Relaxed structures: ScCoTiSi2

In ScCoTiSi2, one Co atom in 6 was replaced by Mn or Fe. All runs used one cell of 30 atoms, in which the atoms and the lattice relaxed.

ScCoTiSi2 (C2/m), relaxed in HSE06:
{"group": "C2/m", "cell": {"a": 9.463, "b": 3.888, "c": 9.108, "beta": 119.38}, "sites": [["Co", "4i", 0.2245, 0.5, 0.8773], ["Sc", "4i", 0.0056, 0, 0.1772], ["Si", "4i", 0.0222, 0.5, 0.3799], ["Si", "4i", 0.1504, 0.5, 0.078], ["Ti", "4i", 0.1743, 0, 0.5965]]}

ScCoTiSi2 (C2/m), relaxed in HSE12s:
{"group": "C2/m", "cell": {"a": 9.423, "b": 3.895, "c": 9.094, "beta": 119.37}, "sites": [["Co", "4i", 0.2256, 0.5, 0.8789], ["Sc", "4i", 0.0053, 0, 0.1776], ["Si", "4i", 0.0224, 0.5, 0.3804], ["Si", "4i", 0.1504, 0.5, 0.079], ["Ti", "4i", 0.175, 0, 0.5962]]}

Mn substituting for Co in ScCoTiSi2 (C2/m), 1 in 6, relaxed in r2SCAN:
30
Lattice="-4.7687 -5.8229 0.0042 -4.7687 5.8229 0.0042 4.5342 0 -8.0226" pbc="T T T"
Si 0.851 -3.873 -7.406
Si 0.849 0 -7.422
Si 0.851 3.873 -7.406
Co 1.845 -1.924 -7.011
Mn -2.924 0 -6.992
Co 1.845 1.924 -7.011
Sc -0.999 -1.933 -6.597
Sc -5.723 0 -6.591
Sc -0.999 1.933 -6.597
Si -1.769 -3.88 -4.964
Si -1.769 3.88 -4.964
Si -1.77 0 -4.95
Ti -3.746 -1.933 -4.786
Ti 1.044 0 -4.799
Ti -3.746 1.933 -4.786
Ti -1.258 -1.946 -3.217
Ti -6.03 0 -3.22
Ti -1.258 1.946 -3.217
Si -3.236 -3.877 -3.053
Si -3.236 3.877 -3.053
Si -3.23 0 -3.04
Sc -4.03 -1.942 -1.421
Sc 0.757 0 -1.418
Sc -4.03 1.942 -1.421
Co -6.85 -1.947 -1.016
Co -2.068 0 -1.013
Co -6.85 1.947 -1.016
Si -5.856 -3.88 -0.609
Si -5.855 0 -0.607
Si -5.856 3.88 -0.609

Mn substituting for Co in ScCoTiSi2 (C2/m), 1 in 6, relaxed in PBEsol:
30
Lattice="-4.7386 -5.7905 -0.0012 -4.7386 5.7905 -0.0012 4.4965 0 -7.9747" pbc="T T T"
Si 0.83 -3.848 -7.365
Si 0.832 0 -7.38
Si 0.83 3.848 -7.365
Co 1.826 -1.914 -6.959
Mn -2.912 0 -6.953
Co 1.826 1.914 -6.959
Sc -0.995 -1.92 -6.557
Sc -5.693 0 -6.561
Sc -0.995 1.92 -6.557
Si -1.75 -3.859 -4.938
Si -1.753 0 -4.922
Si -1.75 3.859 -4.938
Ti -3.726 -1.917 -4.771
Ti 1.026 0 -4.773
Ti -3.726 1.917 -4.771
Ti -1.25 -1.935 -3.199
Ti -5.994 0 -3.208
Ti -1.25 1.935 -3.199
Si -3.229 -3.855 -3.042
Si -3.224 0 -3.027
Si -3.229 3.855 -3.042
Sc -4.008 -1.932 -1.421
Sc 0.74 0 -1.418
Sc -4.008 1.932 -1.421
Co -6.812 -1.931 -1.024
Co -2.057 0 -1.021
Co -6.812 1.931 -1.024
Si -5.819 -3.855 -0.613
Si -5.809 0 -0.619
Si -5.819 3.855 -0.613

Mn substituting for Co in ScCoTiSi2 (C2/m), 1 in 6, relaxed in HSE06:
30
Lattice="-4.7477 -5.814 0.0025 -4.7477 5.814 0.0025 4.5114 0 -7.9812" pbc="T T T"
Si 0.854 -3.875 -7.358
Si 0.849 0 -7.376
Si 0.854 3.875 -7.358
Co 1.833 -1.922 -6.999
Mn -2.912 0 -6.967
Co 1.833 1.922 -6.999
Sc -1.003 -1.931 -6.575
Sc -5.691 0 -6.557
Sc -1.003 1.931 -6.575
Si -1.761 -3.872 -4.947
Si -1.768 0 -4.946
Si -1.761 3.872 -4.947
Ti 1.05 0 -4.772
Ti -3.738 -1.949 -4.748
Ti -3.738 1.949 -4.748
Ti -1.261 -1.938 -3.21
Ti -6.008 0 -3.208
Ti -1.261 1.938 -3.21
Si -3.228 -3.873 -3.029
Si -3.226 0 -3.024
Si -3.228 3.873 -3.029
Sc -4.015 -1.939 -1.413
Sc 0.77 0 -1.394
Sc -4.015 1.939 -1.413
Co -6.814 -1.954 -1.002
Co -2.058 0 -0.99
Co -6.814 1.954 -1.002
Si -5.83 -3.879 -0.622
Si -5.842 0 -0.604
Si -5.83 3.879 -0.622

Mn substituting for Co in ScCoTiSi2 (C2/m), 1 in 6, relaxed in HSE12s:
30
Lattice="-4.7296 -5.8239 0.0029 -4.7296 5.8239 0.0029 4.4949 0 -7.9638" pbc="T T T"
Si 0.846 -3.888 -7.339
Si 0.843 0 -7.347
Si 0.846 3.888 -7.339
Co 1.824 -1.929 -6.999
Mn -2.903 0 -6.95
Co 1.824 1.929 -6.999
Sc -1.007 -1.934 -6.563
Sc -1.007 1.934 -6.563
Sc -5.681 0 -6.538
Si -1.752 -3.878 -4.931
Si -1.755 0 -4.939
Si -1.752 3.878 -4.931
Ti 1.055 0 -4.759
Ti -3.725 -1.964 -4.733
Ti -3.725 1.964 -4.733
Ti -1.255 -1.935 -3.203
Ti -5.986 0 -3.197
Ti -1.255 1.935 -3.203
Si -3.215 -3.88 -3.022
Si -3.218 0 -3.026
Si -3.215 3.88 -3.022
Sc -3.993 -1.939 -1.411
Sc 0.781 0 -1.384
Sc -3.993 1.939 -1.411
Co -6.783 -1.963 -0.992
Co -2.054 0 -0.975
Co -6.783 1.963 -0.992
Si -5.802 -3.889 -0.633
Si -5.822 0 -0.603
Si -5.802 3.889 -0.633

Fe substituting for Co in ScCoTiSi2 (C2/m), 1 in 6, relaxed in r2SCAN:
30
Lattice="-4.7639 -5.8232 0.0008 -4.7639 5.8232 0.0008 4.5239 0 -7.9996" pbc="T T T"
Si 0.844 -3.882 -7.382
Si 0.843 0 -7.391
Si 0.844 3.882 -7.382
Co 1.838 -1.934 -6.994
Fe -2.926 0 -6.996
Co 1.838 1.934 -6.994
Sc -0.997 -1.933 -6.582
Sc -5.735 0 -6.579
Sc -0.997 1.933 -6.582
Si -1.766 -3.88 -4.954
Si -1.779 0 -4.955
Si -1.766 3.88 -4.954
Ti -3.742 -1.936 -4.776
Ti 1.031 0 -4.78
Ti -3.742 1.936 -4.776
Ti -1.264 -1.942 -3.218
Ti -6.028 0 -3.219
Ti -1.264 1.942 -3.218
Si -3.238 -3.881 -3.047
Si -3.238 0 -3.04
Si -3.238 3.881 -3.047
Sc -4.02 -1.943 -1.417
Sc 0.754 0 -1.414
Sc -4.02 1.943 -1.417
Co -6.843 -1.943 -1.009
Co -2.073 0 -1.007
Co -6.843 1.943 -1.009
Si -5.845 -3.881 -0.613
Si -5.847 0 -0.607
Si -5.845 3.881 -0.613

Fe substituting for Co in ScCoTiSi2 (C2/m), 1 in 6, relaxed in PBEsol:
30
Lattice="-4.7346 -5.7904 -0.0045 -4.7346 5.7904 -0.0045 4.487 0 -7.9537" pbc="T T T"
Si 0.825 0 -7.351
Si 0.826 -3.859 -7.341
Si 0.826 3.859 -7.341
Fe -2.913 0 -6.956
Co 1.821 -1.924 -6.944
Co 1.821 1.924 -6.944
Sc -5.706 0 -6.55
Sc -0.994 -1.923 -6.546
Sc -0.994 1.923 -6.546
Si -1.75 -3.859 -4.929
Si -1.764 0 -4.931
Si -1.75 3.859 -4.929
Ti -3.727 -1.923 -4.759
Ti 1.014 0 -4.756
Ti -3.727 1.923 -4.759
Ti -1.256 -1.931 -3.201
Ti -5.992 0 -3.208
Ti -1.256 1.931 -3.201
Si -3.231 -3.859 -3.035
Si -3.231 0 -3.028
Si -3.231 3.859 -3.035
Sc -3.999 -1.932 -1.416
Sc 0.743 0 -1.41
Sc -3.999 1.932 -1.416
Co -6.804 -1.93 -1.02
Co -2.062 0 -1.016
Co -6.804 1.93 -1.02
Si -5.807 -3.858 -0.618
Si -5.805 0 -0.615
Si -5.807 3.858 -0.618

Fe substituting for Co in ScCoTiSi2 (C2/m), 1 in 6, relaxed in HSE06:
30
Lattice="-4.7352 -5.8252 -0.0024 -4.7352 5.8252 -0.0024 4.4913 0 -7.9514" pbc="T T T"
Si 0.839 -3.886 -7.329
Si 0.838 0 -7.34
Si 0.839 3.886 -7.329
Co 1.818 -1.935 -6.978
Fe -2.917 0 -6.972
Co 1.818 1.935 -6.978
Sc -0.999 -1.931 -6.549
Sc -5.698 0 -6.544
Sc -0.999 1.931 -6.549
Si -1.749 -3.881 -4.936
Si -1.763 0 -4.94
Si -1.749 3.881 -4.936
Ti -3.723 -1.944 -4.74
Ti 1.03 0 -4.745
Ti -3.723 1.944 -4.74
Ti -1.265 -1.94 -3.209
Ti -5.999 0 -3.213
Ti -1.265 1.94 -3.209
Si -3.231 -3.882 -3.024
Si -3.231 0 -3.02
Si -3.231 3.882 -3.024
Sc -3.997 -1.942 -1.41
Sc 0.756 0 -1.399
Sc -3.997 1.942 -1.41
Co -6.795 -1.948 -0.99
Co -2.057 0 -0.981
Co -6.795 1.948 -0.99
Si -5.81 -3.885 -0.624
Si -5.821 0 -0.612
Si -5.81 3.885 -0.624

Fe substituting for Co in ScCoTiSi2 (C2/m), 1 in 6, relaxed in HSE12s:
30
Lattice="-4.7147 -5.8369 -0.0005 -4.7147 5.8369 -0.0005 4.475 0 -7.939" pbc="T T T"
Si 0.834 -3.894 -7.312
Si 0.835 0 -7.316
Si 0.834 3.894 -7.312
Co 1.809 -1.94 -6.977
Fe -2.909 0 -6.958
Co 1.809 1.94 -6.977
Sc -0.999 -1.935 -6.536
Sc -5.674 0 -6.527
Sc -0.999 1.935 -6.536
Si -1.739 -3.888 -4.922
Si -1.748 0 -4.931
Si -1.739 3.888 -4.922
Ti -3.711 -1.954 -4.728
Ti 1.027 0 -4.734
Ti -3.711 1.954 -4.728
Ti -1.255 -1.94 -3.206
Ti -5.97 0 -3.204
Ti -1.255 1.94 -3.206
Si -3.216 -3.89 -3.019
Si -3.217 0 -3.02
Si -3.216 3.89 -3.019
Sc -3.972 -1.945 -1.409
Sc 0.762 0 -1.395
Sc -3.972 1.945 -1.409
Co -6.76 -1.954 -0.978
Co -2.045 0 -0.967
Co -6.76 1.954 -0.978
Si -5.782 -3.893 -0.63
Si -5.794 0 -0.616
Si -5.782 3.893 -0.63
